Tetragonal LaZn3Ga from first principles

This crystal was derived from LaZn3Al (I4mm) by replacing Al by Ga.

Structure relaxed by r2SCAN in our DFT code. Relaxed separately: the hybrid HSE06 (our DFT code).

Computing times, on virtual CPUs of a shared AMD EPYC server
Method | k-points | One run
r2SCAN (our DFT code) | 9×9×9 | 48 s on 1 CPU
SCAN+rVV10 (VASP) | 9×9×9 | not given
r2SCAN+rVV10 (VASP) | 9×9×9 | not given
HSE06 (our DFT code) | 7×7×7 | 58 s on 4 CPUs
HISS+SOC (our DFT code) | 7×7×7 | 2.9 min on 12 CPUs
One run is the wall time to compute the 5-atom cell from scratch, at fixed geometry with those k-points, plus any analysis of its bands, orbitals and charges, which differs between methods.

The plasma energy is the unscreened one, from the bands' slopes on the Fermi surface, which was sampled on a fine grid of its own, and not on the k-mesh. It is not the plasmon's energy, which is shifted by transitions between bands. Among metals that have been measured, Drude fits to optical data mostly come within 10% of such values for simple and noble metals. They are up to about 40% lower for transition metals and their compounds, and lower still for strongly correlated ones. The mean over directions is a root mean square. The resistivity is only the part that phonons cause in a perfect, ordered crystal, by the Boltzmann equation with harmonic phonons and no thermal expansion. In tests, half of 74 compounds measured 1.1 to 2 times r2SCAN's value, or 1.2 to 2.1 times PBEsol's, in part from their defects. A quarter measured more, carbides often several times as much, and a few about a third less than was computed. The mean over directions is the inverse of the mean conductivity, and is near a polycrystal's value. HSE06 tends to make a metal's bands too wide and its moments too large, so a GGA is often nearer to measurement.

The crystal is tetragonal (I4mm). Its primitive cell in POSCAR format:
LaZn3Ga
1.0
0 -4.2998 0
-4.2998 0 0
2.1499 -2.1499 -5.248
Ga Zn La
1 3 1
Direct
0.6158 0.3842 0.7684
0.3783 0.6217 0.2434
0.7495 0.7505 0.5009
0.2495 0.2505 0.5009
0.0006 0.9994 0.9988

Property | Method and value
Formation energy (eV/atom) | r2SCAN gives −0.494, HSE06 gives −0.482
Volume per atom (Å³) | r2SCAN gives 19.41, HSE06 gives 19.92
Resistivity from phonons at 300 K (mean over directions), in μΩ cm | r2SCAN gives 16.9
Drude plasma energy (mean over directions), in eV | r2SCAN gives 5.38

It has no band gap in r2SCAN. It has none in HSE06 or HISS+SOC either.

At 0 K, r2SCAN finds no imaginary vibration in a supercell of 135 atoms.